Crystal record: Y3Au2Si (P4/mmm)

This crystal was modelled from Y3Au2Ga (P4/mmm) by replacing Ga by Si.

We optimised the atoms and lattice with plane-wave PBEsol in our DFT code, keeping the symmetry. For comparison we relaxed it with the machine-learned potential PET-MAD-S 1.6.

Computing times, on virtual CPUs of a shared AMD EPYC server
Method | k-points | One run
PBEsol (our DFT code) | 11×11×4 | 28 s on 1 CPU
r2SCAN (our DFT code) | 11×11×4 | 40 s on 1 CPU
MN15-L (VASP) | 11×11×4 | not given
HSE03 (our DFT code) | 9×9×3 | 34 s on 4 CPUs
HSE06 (our DFT code) | 9×9×3 | 26 s on 4 CPUs
PET-MAD-S 1.6 | n/a | under 1 s on 1 CPU
One run is the wall time to compute the 6-atom cell from scratch, at fixed geometry with those k-points, plus any analysis of its bands, orbitals and charges, which differs between methods.

PBEsol: This metal's shear constants change too much with the k-mesh or smearing to give. The plasma energy is the unscreened one, from the bands' slopes on the Fermi surface, which was sampled on a fine grid of its own, and not on the k-mesh. It is not the plasmon's energy, which is shifted by transitions between bands. Among metals that have been measured, Drude fits to optical data mostly come within 10% of such values for simple and noble metals. They are up to about 40% lower for transition metals and their compounds, and lower still for strongly correlated ones. The mean over directions is a root mean square. Spin-orbit coupling can matter with Au: in tests on metals with 5d elements, it lowered the plasma energy by 5% typically and 17% at most. The product ρλ of resistivity and mean free path follows from the Fermi surface alone, which was sampled on a fine grid of its own, and not on the k-mesh. It assumes one mean free path λ for all electrons, and gives neither ρ nor λ by itself. The smaller it is, the less resistivity a thin film's or wire's surfaces add. As a guide to real films it is rough: among metals that have been measured, fits to resistivity against thickness match it for some, and are larger for most, at times tenfold. The mean over directions is a harmonic one, and can be far from the value in any one direction: here the values in the basal plane and along c differ by a factor of up to 1.5. Spin-orbit coupling can matter with Au: in tests on W and Pt, it raised ρλ by 10 to 25%.

Tetragonal, P4/mmm (No. 123), with a = 3.531 Å, c = 10.570 Å
Si 1d (1/2, 1/2, 1/2)
Y 1a (0, 0, 0), 2g (0, 0, 0.3393)
Au 2h (1/2, 1/2, 0.1691)

Method | Formation energy (eV/atom) | Volume per atom (Å³) | Drude plasma energy (mean over directions), in eV | Resistivity times mean free path, ρλ (mean over directions), in 10⁻¹⁶ Ω m²
PBEsol | −0.770 | 21.97 | 4.11 | 15.1
PET-MAD-S 1.6 | −0.804 | 22.77 | n/a | n/a

It has no band gap in PBEsol. It has none in HSE03 or HSE06 either.

At 0 K, PBEsol in the program VASP finds no imaginary vibration at the zone centre.